Relaxed structures: NaBi

Films of NaBi with (110) faces were cut to different thicknesses. Each has the bulk's composition, and bare surfaces. Indices refer to the conventional cell of the ordered crystal (P4/mmm). On the cubic axes of the simpler crystal in which Na and Bi aren't told apart, (110) is of the type {100}. The in-plane lattice was held at the bulk's, and all atoms relaxed.

NaBi (P4/mmm), relaxed in PBE+D3 (VASP):
{"group": "P4/mmm", "cell": {"a": 3.4, "c": 4.817}, "sites": [["Bi", "1a", 0, 0, 0], ["Na", "1d", 0.5, 0.5, 0.5]]}

The (110) surface of NaBi (P4/mmm), 4.8 Å film, relaxed in PBEsol (GPAW):
4
Lattice="4.8439 0 0 0 4.7888 0 0 0 15.3954" pbc="T T F"
Na 2.422 0 6.369
Bi 0 2.394 6.741
Bi 0 0 8.654
Na 2.422 2.394 9.026

The (110) surface of NaBi (P4/mmm), 4.8 Å film, relaxed in PBE+D3 (VASP):
4
Lattice="4.8168 0 0 0 4.8078 0 0 0 15.3954" pbc="T T F"
Na 2.408 0 6.3
Bi 0 2.404 6.714
Bi 0 0 8.681
Na 2.408 2.404 9.095

The (110) surface of NaBi (P4/mmm), 7.2 Å film, relaxed in PBEsol (GPAW):
6
Lattice="4.8439 0 0 0 4.7888 0 0 0 17.7908" pbc="T T F"
Na 2.422 0 6.148
Bi 0 2.394 6.597
Bi 0 0 8.895
Na 2.422 2.394 8.895
Bi 0 2.394 11.193
Na 2.422 0 11.643

The (110) surface of NaBi (P4/mmm), 7.2 Å film, relaxed in PBE+D3 (VASP):
6
Lattice="4.8168 0 0 0 4.8078 0 0 0 17.7908" pbc="T T F"
Na 2.408 0 6.046
Bi 0 2.404 6.537
Bi 0 0 8.895
Na 2.408 2.404 8.895
Bi 0 2.404 11.254
Na 2.408 0 11.745

The (110) surface of NaBi (P4/mmm), 9.6 Å film, relaxed in PBEsol (GPAW):
8
Lattice="4.8439 0 0 0 4.7888 0 0 0 20.1862" pbc="T T F"
Na 2.422 0 6.293
Bi 0 2.394 6.716
Bi 0 0 8.748
Na 2.422 2.394 8.914
Na 2.422 0 11.272
Bi 0 2.394 11.438
Bi 0 0 13.47
Na 2.422 2.394 13.893

The (110) surface of NaBi (P4/mmm), 9.6 Å film, relaxed in PBE+D3 (VASP):
8
Lattice="4.8168 0 0 0 4.8078 0 0 0 20.1862" pbc="T T F"
Na 2.408 0 6.2
Bi 0 2.404 6.635
Bi 0 0 8.715
Na 2.408 2.404 8.916
Na 2.408 0 11.27
Bi 0 2.404 11.471
Bi 0 0 13.551
Na 2.408 2.404 13.986

The (110) surface of NaBi (P4/mmm), 12.0 Å film, relaxed in PBEsol (GPAW):
10
Lattice="4.8439 0 0 0 4.7888 0 0 0 22.5815" pbc="T T F"
Na 2.422 0 6.192
Bi 0 2.394 6.601
Bi 0 0 8.779
Na 2.422 2.394 8.873
Na 2.422 0 11.291
Bi 0 2.394 11.291
Na 2.422 2.394 13.708
Bi 0 0 13.802
Bi 0 2.394 15.981
Na 2.422 0 16.39

The (110) surface of NaBi (P4/mmm), 12.0 Å film, relaxed in PBE+D3 (VASP):
10
Lattice="4.8168 0 0 0 4.8078 0 0 0 22.5815" pbc="T T F"
Na 2.408 0 6.098
Bi 0 2.404 6.522
Bi 0 0 8.742
Na 2.408 2.404 8.87
Na 2.408 0 11.291
Bi 0 2.404 11.291
Na 2.408 2.404 13.712
Bi 0 0 13.84
Bi 0 2.404 16.06
Na 2.408 0 16.484
